Crystal record: CdZn3Se3Te (Pmm2)

The starting structure is that of ZnSe (F-43m), with 1/4 of the Se replaced by Te and 1/4 of the Zn replaced by Cd in one ordered arrangement.

How was it computed?
The geometry is from PBE (VASP, 450 eV cutoff) under symmetry constraints. Single-point runs followed with the hybrid PBE0@PBE (GPAW) and LDA (GPAW). Values from the machine-learned potential PET-OMAD-S+D3(BJ) follow a separate relaxation.

Computing times, on virtual CPUs of a shared server
Method | k-points | One run
PBE (VASP) | 6×6×2 | not given
LDA (GPAW) | 6×6×2 | 7 min on 2 CPUs
PBE0@PBE (GPAW) | 3×3×1 | 58 s on 2 CPUs
PET-OMAD-S+D3(BJ) | n/a | under 1 s on 1 CPU
One run is the wall time to compute the 8-atom cell from scratch, at fixed geometry with those k-points, plus any analysis of its bands, orbitals and charges, which differs between methods.

Spin-orbit coupling is left out of the properties listed below, though the crystal holds Te.

Where are the atoms?
The crystal is orthorhombic (Pmm2). Its primitive cell in fractional coordinates:
a, b, c = 4.213, 4.214, 11.955 Å; α, β, γ = 90°, 90°, 90°
Zn 0 0 0.0059
Zn 0.5 0.5 0.2362
Zn 0 0 0.5028
Se 0.5 0 0.1208
Se 0.5 0 0.6175
Se 0 0.5 0.8923
Cd 0.5 0.5 0.755
Te 0 0.5 0.3695

Cd has 4 Se at 2.67 Å.

What is known of its stability?
At 0 K, PBE finds no imaginary vibration at the zone centre.

What does the calculation predict?
Property | Method and value
Band gap (eV) | PBE gives 0.70, PBE0@PBE gives 2.32, LDA gives 0.47
Formation energy (eV/atom) | PBE gives −0.607, PET-OMAD-S+D3(BJ) gives −0.483
Volume per atom (Å³) | PBE gives 26.53, PET-OMAD-S+D3(BJ) gives 24.30
Bulk modulus (GPa) | PET-OMAD-S+D3(BJ) gives 61
Harmonic-mean electron mass (m_e) | PBE gives 0.071
Harmonic-mean hole mass (m_e) | PBE gives 0.18

In PBE the gap is direct; the valence edge is mainly Se p and Te p; the conduction edge is mainly Zn s and Se s.